Relaxed structures: Ge2BiSbTe5

Shear strain was applied to Ge2BiSbTe5 between [11-20] and [0001]. The strain is the decrease of the right angle between them, in hundredths of a radian. Indices refer to the conventional cell of the ordered crystal (R3m). Only the atoms relaxed in the strained cells.

Ge2BiSbTe5 (R3m), +1.5% shear strain between [11-20] and [0001], relaxed in rev-vdW-DF2 (VASP):
9
Lattice="-2.1313 -0.016 3.6915 -4.2626 -0.032 0 1.9972 -17.8631 -1.2305" pbc="T T T"
Te -0.041 -10.809 -0.002
Bi -0.052 -5.398 0.003
Te -2.172 -14.406 1.222
Ge -2.182 -9.392 1.228
Te -2.193 -3.35 1.235
Te -0.214 -17.431 2.467
Ge -4.316 -13.004 2.452
Te -4.305 -7.291 2.464
Sb -4.323 -1.308 2.466

Ge2BiSbTe5 (R3m), +3% shear strain between [11-20] and [0001], relaxed in rev-vdW-DF2 (VASP):
9
Lattice="-2.1313 -0.032 3.6915 -4.2626 -0.064 0 1.8632 -17.8471 -1.2305" pbc="T T T"
Te -0.077 -10.804 -0.007
Bi -0.106 -5.4 0.007
Te -2.205 -14.416 1.204
Ge -2.229 -9.403 1.224
Te -2.261 -3.37 1.245
Ge -4.361 -13.032 2.435
Te -0.436 -17.437 2.481
Te -4.35 -7.325 2.469
Sb -4.391 -1.345 2.478

Ge2BiSbTe5 (R3m), +4.5% shear strain between [11-20] and [0001], relaxed in rev-vdW-DF2 (VASP):
9
Lattice="-2.1313 -0.048 3.6915 -4.2626 -0.0959 0 1.7291 -17.8311 -1.2305" pbc="T T T"
Te 1.464 -17.398 -1.182
Te -0.109 -10.798 -0.019
Bi -0.164 -5.405 0.02
Te -2.227 -14.42 1.166
Ge -2.27 -9.415 1.212
Te -2.334 -3.393 1.267
Ge -4.396 -13.055 2.397
Te -4.397 -7.36 2.481
Sb -4.469 -1.385 2.501
